Relaxed structures: Na2MnSnBr6

In Na2MnSnBr6, every Br atom was replaced by Cl or I. Each began in the structure of Na2MnSnBr6, and the atoms and the lattice relaxed within its symmetry.

Na2MnSnBr6 (R3), spin-polarized, relaxed in HSE06 (our DFT code):
{"group": "R3", "cell": {"a": 7.317, "c": 19.684}, "sites": [["Br", "9b", 0.014, 0.7132, 0.3952], ["Br", "9b", 0.0364, 0.3403, 0.9028], ["Mn", "3a", 0, 0, 0.3064], ["Na", "3a", 0, 0, 0.5059], ["Na", "3a", 0, 0, 0.9998], ["Sn", "3a", 0, 0, 0.8033]]}

Na2MnSnBr6 (R3), spin-polarized, relaxed in HISS (our DFT code):
{"group": "R3", "cell": {"a": 7.296, "c": 19.625}, "sites": [["Br", "9b", 0.0139, 0.7128, 0.3953], ["Br", "9b", 0.0354, 0.3394, 0.9027], ["Mn", "3a", 0, 0, 0.3061], ["Na", "3a", 0, 0, 0.506], ["Na", "3a", 0, 0, 0.9999], ["Sn", "3a", 0, 0, 0.8031]]}

Na2MnSnCl6 (R3), spin-polarized, relaxed in PBEsol (our DFT code):
{"group": "R3", "cell": {"a": 6.857, "c": 18.329}, "sites": [["Cl", "9b", 0.0101, 0.3756, 0.4304], ["Cl", "9b", 0.0522, 0.6806, 0.2728], ["Mn", "3a", 0, 0, 0.6939], ["Na", "3a", 0, 0, 0.4918], ["Na", "3a", 0, 0, 0.998], ["Sn", "3a", 0, 0, 0.1973]]}

Na2MnSnCl6 (R3), spin-polarized, relaxed in r2SCAN (our DFT code):
{"group": "R3", "cell": {"a": 6.878, "c": 18.579}, "sites": [["Cl", "9b", 0.0084, 0.3677, 0.4296], ["Cl", "9b", 0.0453, 0.6738, 0.2716], ["Mn", "3a", 0, 0, 0.6941], ["Na", "3a", 0, 0, 0.0009], ["Na", "3a", 0, 0, 0.4936], ["Sn", "3a", 0, 0, 0.1986]]}

Na2MnSnCl6 (R3), spin-polarized, relaxed in HISS (our DFT code):
{"group": "R3", "cell": {"a": 6.913, "c": 18.605}, "sites": [["Cl", "9b", 0.0103, 0.7145, 0.395], ["Cl", "9b", 0.0356, 0.339, 0.9031], ["Mn", "3a", 0, 0, 0.3053], ["Na", "3a", 0, 0, 0.001], ["Na", "3a", 0, 0, 0.5075], ["Sn", "3a", 0, 0, 0.8012]]}

Na2MnSnCl6 (R3), spin-polarized, relaxed in LDA (CP2K):
{"group": "R3", "cell": {"a": 6.77, "c": 17.862}, "sites": [["Cl", "9b", 0.0096, 0.3731, 0.4306], ["Cl", "9b", 0.05, 0.6719, 0.2723], ["Mn", "3a", 0, 0, 0.6949], ["Na", "3a", 0, 0, 0.4893], ["Na", "3a", 0, 0, 0.998], ["Sn", "3a", 0, 0, 0.1999]]}

Na2MnSnI6 (R3), spin-polarized, relaxed in r2SCAN (our DFT code):
{"group": "R3", "cell": {"a": 7.821, "c": 21.155}, "sites": [["I", "9b", 0.0101, 0.3673, 0.4307], ["I", "9b", 0.0402, 0.6815, 0.271], ["Mn", "3a", 0, 0, 0.691], ["Na", "3a", 0, 0, 0.0038], ["Na", "3a", 0, 0, 0.4978], ["Sn", "3a", 0, 0, 0.1932]]}

Na2MnSnI6 (R3), spin-polarized, relaxed in HISS (our DFT code):
{"group": "R3", "cell": {"a": 7.854, "c": 21.098}, "sites": [["I", "9b", 0.0068, 0.3681, 0.4312], ["I", "9b", 0.043, 0.6843, 0.2709], ["Mn", "3a", 0, 0, 0.6925], ["Na", "3a", 0, 0, 0.0016], ["Na", "3a", 0, 0, 0.4961], ["Sn", "3a", 0, 0, 0.1943]]}

Na2MnSnI6 (R3), spin-polarized, relaxed in LDA (CP2K):
{"group": "R3", "cell": {"a": 7.649, "c": 20.456}, "sites": [["I", "9b", 0.0106, 0.7073, 0.3953], ["I", "9b", 0.0351, 0.3451, 0.9023], ["Mn", "3a", 0, 0, 0.3095], ["Na", "3a", 0, 0, 0.5037], ["Na", "3a", 0, 0, 0.9964], ["Sn", "3a", 0, 0, 0.8068]]}

Na2MnSnCl6 (R3), held on the lattice of Na2MnSnBr6, spin-polarized, relaxed in HSE06 (our DFT code):
{"group": "R3", "cell": {"a": 7.317, "c": 19.682}, "sites": [["Cl", "9b", 0.0218, 0.6219, 0.0628], ["Cl", "9b", 0.049, 0.3485, 0.9096], ["Mn", "3a", 0, 0, 0.2974], ["Na", "3a", 0, 0, 0.5102], ["Na", "3a", 0, 0, 0.9928], ["Sn", "3a", 0, 0, 0.7915]]}

Na2MnSnCl6 (R3), held on the lattice of Na2MnSnBr6, spin-polarized, relaxed in PBEsol (our DFT code):
{"group": "R3", "cell": {"a": 7.229, "c": 19.295}, "sites": [["Cl", "9b", 0.0285, 0.6196, 0.0615], ["Cl", "9b", 0.0629, 0.3469, 0.907], ["Mn", "3a", 0, 0, 0.3018], ["Na", "3a", 0, 0, 0.5061], ["Na", "3a", 0, 0, 0.9979], ["Sn", "3a", 0, 0, 0.7978]]}

Na2MnSnCl6 (R3), held on the lattice of Na2MnSnBr6, spin-polarized, relaxed in r2SCAN (our DFT code):
{"group": "R3", "cell": {"a": 7.259, "c": 19.625}, "sites": [["Cl", "9b", 0.0158, 0.3815, 0.4243], ["Cl", "9b", 0.065, 0.7074, 0.2712], ["Mn", "3a", 0, 0, 0.7007], ["Na", "3a", 0, 0, 0.0064], ["Na", "3a", 0, 0, 0.4896], ["Sn", "3a", 0, 0, 0.2077]]}

Na2MnSnCl6 (R3), held on the lattice of Na2MnSnBr6, spin-polarized, relaxed in HISS (our DFT code):
{"group": "R3", "cell": {"a": 7.295, "c": 19.628}, "sites": [["Cl", "9b", 0.0144, 0.3829, 0.4242], ["Cl", "9b", 0.0696, 0.7149, 0.2709], ["Mn", "3a", 0, 0, 0.7009], ["Na", "3a", 0, 0, 0.008], ["Na", "3a", 0, 0, 0.4889], ["Sn", "3a", 0, 0, 0.2078]]}

Na2MnSnCl6 (R3), held on the lattice of Na2MnSnBr6, spin-polarized, relaxed in LDA (CP2K):
{"group": "R3", "cell": {"a": 7.139, "c": 18.957}, "sites": [["Cl", "9b", 0.0114, 0.3944, 0.4279], ["Cl", "9b", 0.073, 0.7038, 0.2734], ["Mn", "3a", 0, 0, 0.697], ["Na", "3a", 0, 0, 0.4912], ["Na", "3a", 0, 0, 0.9979], ["Sn", "3a", 0, 0, 0.201]]}
